Relaxed structures: HgInGaSe4

Hydrostatic pressure was applied to HgInGaSe4. The atoms and the lattice relaxed at each pressure.

HgInGaSe4 (Aem2), at 0.5 GPa, relaxed in PBEsol (VASP):
{"group": "Aem2", "cell": {"a": 8.035, "b": 7.952, "c": 11.456}, "sites": [["Ga", "4a", 0, 0, 0.0087], ["Hg", "4b", 0.5, 0, 0.4941], ["In", "4c", 0.248, 0.25, 0.7506], ["Se", "4c", 0.0264, 0.25, 0.3805], ["Se", "4c", 0.4639, 0.25, 0.346], ["Se", "8d", 0.236, 0.0324, 0.1351]]}

HgInGaSe4 (Aem2), at 1 GPa, relaxed in PBEsol (VASP):
{"group": "Aem2", "cell": {"a": 8.002, "b": 7.918, "c": 11.401}, "sites": [["Ga", "4a", 0, 0, 0.0084], ["Hg", "4b", 0.5, 0, 0.4944], ["In", "4c", 0.2484, 0.25, 0.7506], ["Se", "4c", 0.0278, 0.25, 0.3797], ["Se", "4c", 0.4622, 0.25, 0.3455], ["Se", "8d", 0.2359, 0.0339, 0.1357]]}

HgInGaSe4 (Aem2), at 2 GPa, relaxed in PBEsol (VASP):
{"group": "Aem2", "cell": {"a": 7.945, "b": 7.859, "c": 11.302}, "sites": [["Ga", "4a", 0, 0, 0.0079], ["Hg", "4b", 0.5, 0, 0.4951], ["In", "4c", 0.2488, 0.25, 0.7506], ["Se", "4c", 0.0302, 0.25, 0.3783], ["Se", "4c", 0.4594, 0.25, 0.3447], ["Se", "8d", 0.2357, 0.0364, 0.1367]]}
